In7AlN8 (Cm)

The starting structure is that of InN (P6_3mc), with 1/8 of the In replaced by Al in one ordered arrangement.

r2SCAN: meta-GGA DFT (our DFT code), gave the structure
HSE06: hybrid DFT (our DFT code), at the r2SCAN geometry
PBEsol: plane-wave DFT (our DFT code), relaxed for itself

Computing times, on virtual CPUs of a shared Intel Xeon (Granite Rapids) server
Method | k-points | One run
r2SCAN (our DFT code) | 5×5×5 | 4 min on 2 CPUs
r2SCAN (VASP) | 5×5×5 | not given
PBEsol (our DFT code) | 5×5×5 | 5.3 min on 1 CPU
r2SCAN (our DFT code, second run) | 5×5×5 | 1.7 min on 2 CPUs
HSE06 (our DFT code) | 3×3×3 | 6.2 min on 2 CPUs
One run is the wall time to compute the 16-atom cell from scratch, at fixed geometry with those k-points, plus any analysis of its bands, orbitals and charges, which differs between methods.

The crystal is monoclinic (Cm). Its primitive cell in POSCAR format:
In7AlN8
1.0
-5.6352 3.4874 0.0079
-5.6352 -3.4874 0.0079
5.6267 0 6.0372
N Al In
8 1 7
Direct
0.9167 0.3756 0.6815
0.4785 0.4785 0.8338
0.3756 0.9167 0.6815
0.9923 0.9923 0.8291
0.3693 0.3693 0.1391
0.9721 0.4792 0.3345
0.898 0.898 0.1646
0.4792 0.9721 0.3345
0.1647 0.1647 0.8321
0.0841 0.5856 0.671
0.6674 0.6674 0.834
0.5856 0.0841 0.671
0.5741 0.5741 0.1623
0.1643 0.6704 0.3346
0.0877 0.0877 0.1618
0.6704 0.1643 0.3346

Al has 4 N at 1.93 to 1.95 Å; In has 4 N at 2.13 to 2.20 Å.

At 0 K, the machine-learned potential MACE-MPA-0+D3(BJ) finds no imaginary vibration in a supercell of 64 atoms.

Property | r2SCAN | HSE06 | PBEsol
Band gap (eV) | 0.45 | 1.11 | 0.12
Formation energy (eV/atom) | −0.259 | n/a | −0.154
Volume per atom (Å³) | 14.85 | n/a | 14.76
Harmonic-mean electron mass (m_e) | 0.059 | n/a | n/a
Harmonic-mean hole mass (m_e) | 0.21 | n/a | n/a

In r2SCAN the gap is direct; the valence edge is mainly N p; the conduction edge is mainly In s and N s. The tight-binding model GFN1-xTB disagrees on the volume per atom, giving 16.73 Å³.